Relaxed structures from a DFT study of Nb on Zn's site in ZnInGaO4 (R3m); ordered model

They can include metastable forms, forms that only their symmetry keeps from distorting, and reference structures, such as a clean host or a free molecule. Many lattices were held, and may come from another functional.

A supercell with the defect (9 Ga, 9 In, 1 Nb, 36 O and 8 Zn atoms, charge +3), relaxed in r2SCAN:
63
Lattice="-4.9757 -8.6182 0 -9.9514 0 0 3.3171 -3.8303 -8.603" pbc="T T T"
Zn -3.399 -9.526 -8.6
Zn -4.974 -6.798 -8.599
Zn -1.645 -6.693 -8.595
O -1.651 -10.628 -8.194
O -5.053 -4.733 -8.194
O 1.725 -4.748 -8.187
O -8.288 -10.529 -8.062
O -4.992 -10.537 -8.044
O -6.647 -7.671 -8.044
O -3.303 -7.652 -8.04
O 0.002 -7.649 -8.04
O -1.648 -4.789 -8.04
O -6.643 -3.837 -6.278
O -10.003 -9.597 -6.189
O -3.272 -9.604 -6.163
O -4.977 -6.65 -6.163
O -3.361 -3.864 -6.188
Ga -8.314 -10.546 -6.103
Ga -4.974 -10.541 -6.08
O -6.643 -9.582 -6.052
Ga -9.957 -7.658 -6.07
Ga -6.64 -7.656 -6.08
Ga -3.31 -7.657 -6.076
O -8.291 -6.652 -6.14
O -1.663 -6.706 -6.067
Ga -1.659 -4.794 -6.07
O 0.045 -3.855 -6.14
Ga -11.602 -10.524 -5.943
Ga -8.308 -4.797 -5.901
Ga -4.963 -4.786 -5.943
O -3.379 -1.951 -4.168
O -9.926 -7.685 -4.135
O -3.37 -7.691 -4.125
O -6.606 -7.643 -4.123
O -1.666 -4.753 -4.134
O -5.023 -4.738 -4.077
O -6.615 -1.981 -4.077
O 0.029 -1.9 -4.123
O -8.245 -4.76 -4.037
In -6.685 -9.605 -3.199
In -13.23 -9.6 -3.088
In -11.604 -6.699 -3.096
In -4.977 -6.658 -3.088
In -9.941 -9.577 -3.018
In -8.291 -6.714 -3.014
In -9.96 -3.823 -3.014
In -3.313 -3.819 -3.018
In -6.63 -3.828 -2.882
O -11.626 -8.612 -2.005
O -8.248 -8.638 -2.002
O -9.96 -5.75 -1.998
O -3.32 -5.762 -2.005
O -1.654 -2.823 -2.001
O -4.984 -8.622 -1.895
O -6.613 -5.787 -1.944
O -4.95 -2.858 -1.948
O -8.318 -2.834 -1.944
Zn -11.508 -8.573 -0.051
Zn -13.18 -5.677 -0.051
Zn -8.374 -8.583 -0.049
Zn -9.955 -5.746 -0.034
Zn -11.622 -2.959 -0.049
Nb -0.011 -0.006 -0.006

A supercell with the defect (25 Ga, 25 In, 1 Nb, 100 O and 24 Zn atoms, charge +3), relaxed in r2SCAN:
175
Lattice="-8.2929 -4.7879 8.603 0 9.5758 8.603 -8.2929 4.7879 -8.603" pbc="T T T"
O -8.292 4.788 -6.269
Ga -9.961 3.825 -5.883
Ga -6.622 3.825 -5.882
Ga -8.292 6.716 -5.882
O -9.897 3.861 -4.025
O -6.687 3.861 -4.025
O -8.292 6.642 -4.025
In -13.257 1.922 -3.081
In -3.327 1.922 -3.081
In -8.292 10.521 -3.081
In -9.945 1.903 -2.979
In -6.639 1.903 -2.978
In -11.617 4.799 -2.979
In -4.967 4.799 -2.978
In -9.964 7.662 -2.978
In -6.62 7.662 -2.978
In -8.292 4.788 -2.823
O -11.622 2.866 -1.971
O -4.962 2.866 -1.97
O -8.292 8.634 -1.97
O -8.292 2.839 -1.913
O -9.98 5.763 -1.913
O -6.605 5.763 -1.913
Zn -13.155 0.036 -0.065
Zn -3.429 0.036 -0.065
Zn -11.6 2.878 0.006
Zn -4.984 2.878 0.006
Zn -8.292 8.608 0.006
Zn -8.292 2.855 0.066
Zn -9.966 5.755 0.066
Zn -6.618 5.755 0.066
O -13.288 1.904 0.546
O -3.296 1.904 0.546
O -8.292 10.557 0.546
O -9.97 1.896 0.558
O -6.615 1.896 0.558
O -11.636 4.782 0.558
O -8.292 4.788 0.553
O -4.949 4.782 0.558
O -9.958 7.687 0.558
O -6.626 7.687 0.558
O -13.328 -0.035 2.434
O -3.256 -0.035 2.435
O -14.988 2.838 2.434
O -1.596 2.838 2.434
O -9.951 11.562 2.435
O -6.633 11.562 2.434
Ga -11.613 -0.97 2.526
Ga -8.292 -0.95 2.505
Ga -4.971 -0.97 2.526
O -9.965 -0.011 2.503
O -6.619 -0.011 2.503
Ga -13.291 1.902 2.529
Ga -9.962 1.909 2.525
Ga -6.622 1.909 2.525
Ga -3.294 1.903 2.529
O -11.639 2.856 2.501
O -8.292 2.863 2.485
O -4.945 2.856 2.501
Ga -14.94 4.791 2.526
Ga -11.621 4.782 2.525
Ga -8.292 4.788 2.526
Ga -4.963 4.782 2.525
Ga -1.645 4.791 2.526
O -13.285 5.739 2.503
O -3.3 5.739 2.503
O -9.96 5.751 2.485
O -6.625 5.751 2.485
Ga -13.262 7.658 2.505
Ga -9.951 7.674 2.525
Ga -6.633 7.674 2.525
Ga -3.322 7.658 2.505
O -11.612 8.637 2.503
O -4.973 8.637 2.503
O -8.292 8.654 2.501
Ga -11.618 10.544 2.526
Ga -4.966 10.544 2.526
Ga -8.292 10.56 2.529
O -11.646 -0.936 4.474
O -8.292 -0.906 4.456
O -4.938 -0.936 4.474
O -13.307 1.893 4.472
O -9.957 1.923 4.467
O -6.627 1.923 4.467
O -3.277 1.893 4.472
O -14.926 4.745 4.474
O -1.658 4.746 4.474
O -11.606 4.779 4.467
O -8.292 4.788 4.463
O -4.978 4.778 4.467
O -13.224 7.635 4.456
O -3.361 7.635 4.456
O -9.941 7.663 4.467
O -6.644 7.663 4.467
O -11.572 10.555 4.474
O -8.292 10.579 4.472
O -5.012 10.555 4.474
In -8.292 -2.805 5.447
In -14.868 8.585 5.447
In -1.716 8.585 5.447
In -9.957 0.022 5.535
In -6.627 0.022 5.535
In -11.608 2.874 5.538
In -8.292 2.879 5.541
In -4.976 2.874 5.538
In -13.252 5.73 5.535
In -9.946 5.743 5.541
In -6.639 5.743 5.541
In -3.332 5.73 5.535
In -11.587 8.613 5.535
In -8.292 8.617 5.538
In -4.997 8.613 5.535
O -9.94 -1.921 6.586
O -6.644 -1.921 6.586
O -11.596 0.97 6.624
O -8.292 0.961 6.602
O -4.988 0.97 6.624
O -13.251 3.836 6.624
O -9.95 3.831 6.601
O -6.634 3.831 6.602
O -3.333 3.836 6.624
O -14.926 6.716 6.586
O -11.607 6.702 6.602
O -8.292 6.703 6.602
O -4.977 6.702 6.602
O -1.658 6.716 6.586
O -13.279 9.57 6.586
O -9.947 9.559 6.624
O -6.637 9.559 6.624
O -3.306 9.57 6.586
Zn -10.038 -1.835 8.538
Zn -6.547 -1.835 8.538
Zn -14.901 6.588 8.538
Zn -1.683 6.588 8.538
Zn -11.603 0.975 8.598
Zn -8.292 0.987 8.562
Zn -4.982 0.975 8.598
Zn -13.249 3.827 8.598
Zn -9.943 3.835 8.562
Zn -6.641 3.835 8.562
Zn -3.335 3.828 8.598
Zn -11.584 6.689 8.562
Zn -8.292 6.694 8.562
Zn -5 6.689 8.563
Zn -9.939 9.562 8.598
Zn -6.645 9.562 8.598
O -8.292 -2.96 8.978
O -15.002 8.663 8.978
O -1.582 8.663 8.979
O -9.931 0.009 9.158
O -6.654 0.008 9.158
O -11.592 2.883 9.156
O -8.292 2.884 9.16
O -4.992 2.883 9.156
O -9.941 5.74 9.16
O -6.643 5.74 9.16
O -13.251 5.759 9.158
O -3.333 5.759 9.158
O -11.613 8.597 9.158
O -8.292 8.599 9.155
O -4.971 8.597 9.158
O -8.292 0.973 11.146
Ga -8.292 2.884 11.115
Ga -9.942 5.741 11.115
Ga -6.643 5.741 11.115
O -11.596 6.696 11.146
O -4.988 6.696 11.146
O -9.953 3.83 11.159
O -6.631 3.83 11.159
O -8.292 6.706 11.159
O -8.292 2.898 13.103
O -9.93 5.734 13.103
O -6.655 5.734 13.103
O -8.292 4.788 15.301
Nb -8.292 4.788 17.183

A supercell with the defect (9 Ga, 9 In, 1 Nb, 36 O and 8 Zn atoms, charge +3), relaxed in HSE06:
63
Lattice="-4.9688 -8.6062 0 -9.9376 0 0 3.3125 -3.825 -8.6122" pbc="T T T"
O -1.647 -10.622 -8.219
O -5.052 -4.721 -8.219
O 1.736 -4.734 -8.217
O -8.276 -10.514 -8.067
O -6.635 -7.657 -8.05
O -4.981 -10.522 -8.05
O -3.3 -7.642 -8.046
O 0.008 -7.64 -8.047
O -1.645 -4.777 -8.047
O -6.632 -3.83 -6.291
O -9.992 -9.587 -6.189
O -3.261 -9.593 -6.165
O -4.969 -6.636 -6.166
O -3.36 -3.861 -6.189
Ga -8.302 -10.531 -6.113
Ga -4.964 -10.526 -6.089
O -6.632 -9.567 -6.061
Ga -9.943 -7.647 -6.081
Ga -6.628 -7.643 -6.089
Ga -3.303 -7.645 -6.084
O -1.66 -6.697 -6.077
O -8.276 -6.637 -6.143
Ga -1.655 -4.788 -6.081
O 0.052 -3.85 -6.143
Ga -11.585 -10.508 -5.936
Ga -8.295 -4.79 -5.897
Ga -4.955 -4.78 -5.937
O -3.37 -1.946 -4.177
O -9.91 -7.671 -4.147
O -3.365 -7.68 -4.132
O -6.592 -7.636 -4.128
O -5.016 -4.733 -4.081
O -1.661 -4.747 -4.147
O -6.606 -1.978 -4.081
O 0.029 -1.892 -4.128
O -8.231 -4.753 -4.043
In -6.675 -9.592 -3.208
In -13.211 -9.585 -3.096
In -11.585 -6.689 -3.112
In -4.968 -6.649 -3.096
In -9.924 -9.563 -3.035
In -8.278 -6.705 -3.029
In -9.945 -3.817 -3.029
In -3.306 -3.813 -3.036
In -6.619 -3.822 -2.891
O -11.603 -8.598 -2.028
O -8.239 -8.624 -2.024
O -6.604 -5.776 -1.964
O -9.943 -5.741 -2.018
O -3.311 -5.749 -2.028
O -4.94 -2.853 -1.967
O -8.304 -2.832 -1.964
O -1.65 -2.823 -2.024
O -4.97 -8.607 -1.89
Zn -11.494 -8.56 -0.066
Zn -8.358 -8.569 -0.063
Zn -13.161 -5.672 -0.066
Zn -1.664 -2.953 -0.064
Nb -4.975 -8.61 -0.011
Zn -9.939 -5.738 -0.043
Zn -6.703 -5.689 -0.01
Zn -8.279 -2.96 -0.009
Zn -4.953 -2.858 -0.002

A supercell with the defect (9 Ga, 9 In, 1 Nb, 36 O and 8 Zn atoms, charge +3), relaxed in PBEsol:
63
Lattice="-4.9748 -8.6167 0 -9.9497 0 0 3.3166 -3.8296 -8.5971" pbc="T T T"
Zn -1.642 -6.691 -8.595
O -1.648 -10.625 -8.201
O -5.049 -4.73 -8.201
O 1.725 -4.747 -8.19
O -8.281 -10.524 -8.062
O -4.992 -10.532 -8.046
O -6.644 -7.672 -8.046
O -3.3 -7.649 -8.041
O 0.005 -7.647 -8.043
O -1.646 -4.786 -8.044
O -6.64 -3.835 -6.287
O -10.002 -9.597 -6.2
O -3.267 -9.603 -6.172
O -4.974 -6.646 -6.173
O -3.361 -3.865 -6.199
Ga -8.311 -10.544 -6.104
Ga -4.97 -10.539 -6.081
Ga -9.954 -7.656 -6.073
Ga -6.637 -7.653 -6.081
Ga -3.306 -7.654 -6.077
O -1.66 -6.704 -6.069
O -8.288 -6.649 -6.148
Ga -1.657 -4.793 -6.073
O 0.049 -3.855 -6.149
O -6.64 -9.579 -6.044
Ga -11.598 -10.523 -5.939
Ga -8.305 -4.796 -5.901
Ga -4.961 -4.785 -5.939
O -3.379 -1.951 -4.169
O -9.921 -7.684 -4.138
O -3.368 -7.689 -4.127
O -6.603 -7.638 -4.124
O -1.664 -4.75 -4.137
O -5.02 -4.736 -4.075
O -6.611 -1.98 -4.075
O 0.033 -1.9 -4.123
O -8.242 -4.759 -4.037
In -6.682 -9.603 -3.206
In -13.226 -9.596 -3.086
In -11.6 -6.697 -3.103
In -4.974 -6.656 -3.086
In -9.937 -9.574 -3.018
In -8.287 -6.712 -3.016
In -9.956 -3.822 -3.016
In -3.31 -3.819 -3.018
In -6.628 -3.827 -2.881
O -11.621 -8.607 -2.009
O -8.243 -8.637 -2.006
O -3.315 -5.76 -2.009
O -9.957 -5.749 -2.006
O -4.947 -2.856 -1.951
O -1.651 -2.821 -2.006
O -4.982 -8.621 -1.9
O -6.61 -5.785 -1.946
O -8.315 -2.833 -1.946
Zn -11.509 -8.57 -0.054
Zn -8.366 -8.579 -0.053
Zn -13.177 -5.68 -0.054
Zn -11.614 -2.955 -0.053
Zn -9.952 -5.744 -0.044
Zn -6.712 -5.696 0.001
Zn -8.289 -2.963 0.001
Nb -0.009 -0.005 -0.013
